Relaxed structures: Ni3Zn3Ga2

In Ni3Zn3Ga2, every Zn atom was replaced by Li, Mn, Co or Pd. Each began in the structure of Ni3Zn3Ga2, and the atoms and the lattice relaxed within its symmetry.

Ni3Zn3Ga2 (Pmmm), relaxed in PBEsol (our DFT code):
{"group": "Pmmm", "cell": {"a": 3.777, "b": 3.816, "c": 6.807}, "sites": [["Ga", "2s", 0.5, 0, 0.2336], ["Ni", "1a", 0, 0, 0], ["Ni", "1c", 0, 0, 0.5], ["Ni", "1f", 0.5, 0.5, 0], ["Zn", "1h", 0.5, 0.5, 0.5], ["Zn", "2r", 0, 0.5, 0.2388]]}

Ni3Zn3Ga2 (Pmmm), relaxed in vdW-DF3-opt1 (Quantum ESPRESSO):
{"group": "Pmmm", "cell": {"a": 3.782, "b": 3.82, "c": 6.816}, "sites": [["Ga", "2s", 0.5, 0, 0.2336], ["Ni", "1a", 0, 0, 0], ["Ni", "1c", 0, 0, 0.5], ["Ni", "1f", 0.5, 0.5, 0], ["Zn", "1h", 0.5, 0.5, 0.5], ["Zn", "2r", 0, 0.5, 0.2389]]}

Ni3Zn3Ga2 (Pmmm), relaxed in HSEsol (our DFT code):
{"group": "Pmmm", "cell": {"a": 3.813, "b": 3.875, "c": 6.593}, "sites": [["Ga", "2s", 0.5, 0, 0.2305], ["Ni", "1a", 0, 0, 0], ["Ni", "1c", 0, 0, 0.5], ["Ni", "1f", 0.5, 0.5, 0], ["Zn", "1h", 0.5, 0.5, 0.5], ["Zn", "2r", 0, 0.5, 0.2368]]}

Ni3Li3Ga2 (Pmmm), relaxed in vdW-DF3-opt1 (Quantum ESPRESSO):
{"group": "Pmmm", "cell": {"a": 3.694, "b": 3.879, "c": 6.544}, "sites": [["Ga", "2s", 0.5, 0, 0.2402], ["Li", "1h", 0.5, 0.5, 0.5], ["Li", "2r", 0, 0.5, 0.2401], ["Ni", "1a", 0, 0, 0], ["Ni", "1c", 0, 0, 0.5], ["Ni", "1f", 0.5, 0.5, 0]]}

Ni3Li3Ga2 (Pmmm), relaxed in r2SCAN (our DFT code):
{"group": "Pmmm", "cell": {"a": 3.735, "b": 3.924, "c": 6.461}, "sites": [["Ga", "2s", 0.5, 0, 0.2392], ["Li", "1h", 0.5, 0.5, 0.5], ["Li", "2r", 0, 0.5, 0.2393], ["Ni", "1a", 0, 0, 0], ["Ni", "1c", 0, 0, 0.5], ["Ni", "1f", 0.5, 0.5, 0]]}

Ni3Mn3Ga2 (Pmmm), spin-polarized, not the ground state, relaxed in r2SCAN (our DFT code) (doubtful):
{"group": "Pmmm", "cell": {"a": 3.847, "b": 3.885, "c": 6.785}, "sites": [["Ga", "2r", 0, 0.5, 0.2398], ["Mn", "1h", 0.5, 0.5, 0.5], ["Mn", "2s", 0.5, 0, 0.2376], ["Ni", "1a", 0, 0, 0], ["Ni", "1c", 0, 0, 0.5], ["Ni", "1f", 0.5, 0.5, 0]]}

Ni3Pd3Ga2 (Pmmm), spin-polarized, unstable to distortion according to a learned potential, relaxed in r2SCAN (our DFT code):
{"group": "Pmmm", "cell": {"a": 3.633, "b": 3.759, "c": 7.594}, "sites": [["Ga", "2r", 0, 0.5, 0.2419], ["Ni", "1a", 0, 0, 0], ["Ni", "1c", 0, 0, 0.5], ["Ni", "1f", 0.5, 0.5, 0], ["Pd", "1h", 0.5, 0.5, 0.5], ["Pd", "2s", 0.5, 0, 0.2401]]}

Ni3Pd3Ga2 (Pmmm), spin-polarized, unstable to distortion according to a learned potential, relaxed in HSEsol (our DFT code) (doubtful):
{"group": "Pmmm", "cell": {"a": 3.54, "b": 3.752, "c": 7.781}, "sites": [["Ga", "2r", 0, 0.5, 0.24], ["Ni", "1a", 0, 0, 0], ["Ni", "1c", 0, 0, 0.5], ["Ni", "1f", 0.5, 0.5, 0], ["Pd", "1h", 0.5, 0.5, 0.5], ["Pd", "2s", 0.5, 0, 0.2423]]}

Ni3Mn3Ga2 (Pmmm), held on the lattice of Ni3Zn3Ga2, spin-polarized, relaxed in PBEsol (our DFT code):
{"group": "Pmmm", "cell": {"a": 3.777, "b": 3.817, "c": 6.807}, "sites": [["Ga", "2s", 0.5, 0, 0.246], ["Mn", "1h", 0.5, 0.5, 0.5], ["Mn", "2r", 0, 0.5, 0.2474], ["Ni", "1a", 0, 0, 0], ["Ni", "1c", 0, 0, 0.5], ["Ni", "1f", 0.5, 0.5, 0]]}

Ni3Mn3Ga2 (Pmmm), held on the lattice of Ni3Zn3Ga2, spin-polarized, relaxed in r2SCAN (our DFT code):
{"group": "Pmmm", "cell": {"a": 3.791, "b": 3.831, "c": 6.816}, "sites": [["Ga", "2s", 0.5, 0, 0.241], ["Mn", "1h", 0.5, 0.5, 0.5], ["Mn", "2r", 0, 0.5, 0.2371], ["Ni", "1a", 0, 0, 0], ["Ni", "1c", 0, 0, 0.5], ["Ni", "1f", 0.5, 0.5, 0]]}
